Computed properties of BaZn2GeSi (I4mm)

The starting structure is a calculated one from the Open Quantum Materials Database.

Method
Structure relaxed by PBEsol in a DFT program. Relaxed separately: the hybrid HSE06.

Computing times, on virtual CPUs of a shared Intel Xeon server
Method | k-points | One run
PBEsol | 9×9×9 | 80 s on 1 CPU
r2SCAN | 9×9×9 | 52 s on 1 CPU
HSE06 | 7×7×7 | 99 s on 4 CPUs
One run is the wall time to compute the 5-atom cell from scratch, at fixed geometry with those k-points, plus any analysis of its bands, orbitals and charges, which differs between methods.

The plasma energy is the unscreened one, from the bands' slopes on the Fermi surface, which was sampled on a fine grid of its own, and not on the k-mesh. It is not the plasmon's energy, which is shifted by transitions between bands. Among metals that have been measured, Drude fits to optical data mostly come within 10% of such values for simple and noble metals. They are up to about 40% lower for transition metals and their compounds, and lower still for strongly correlated ones. The mean over directions is a root mean square. The resistivity is only the part that phonons cause in a perfect, ordered crystal, by the Boltzmann equation with harmonic phonons and no thermal expansion. In tests, half of 74 compounds measured 1.1 to 2 times r2SCAN's value, or 1.2 to 2.1 times PBEsol's, in part from their defects. A quarter measured more, carbides often several times as much, and a few about a third less than was computed. The mean over directions is the inverse of the mean conductivity, and is near a polycrystal's value. HSE06 tends to make a metal's bands too wide and its moments too large, so a GGA is often nearer to measurement.

Structure
The crystal is tetragonal (I4mm). Its primitive cell in extended XYZ format, in Å:
5
Lattice="-4.4714 0 0 0 4.4714 0 2.2357 -2.2357 -5.0726" pbc="T T T"
Si 0 0 -3.801
Zn -2.236 0 -2.56
Zn 0 2.236 -2.56
Ge -2.236 2.236 -1.214
Ba 0 0 -0.009

Properties
Property | Method and value
Formation energy (eV/atom) | PBEsol gives −0.389, HSE06 gives −0.373
Volume per atom (Å³) | PBEsol gives 20.28, HSE06 gives 21.22
Resistivity from phonons at 300 K (mean over directions), in μΩ cm | PBEsol gives 27.8
Drude plasma energy (mean over directions), in eV | PBEsol gives 3.74

It has no band gap in PBEsol. It has none in HSE06 either.

Stability
At 0 K, PBEsol finds no imaginary vibration in a supercell of 135 atoms.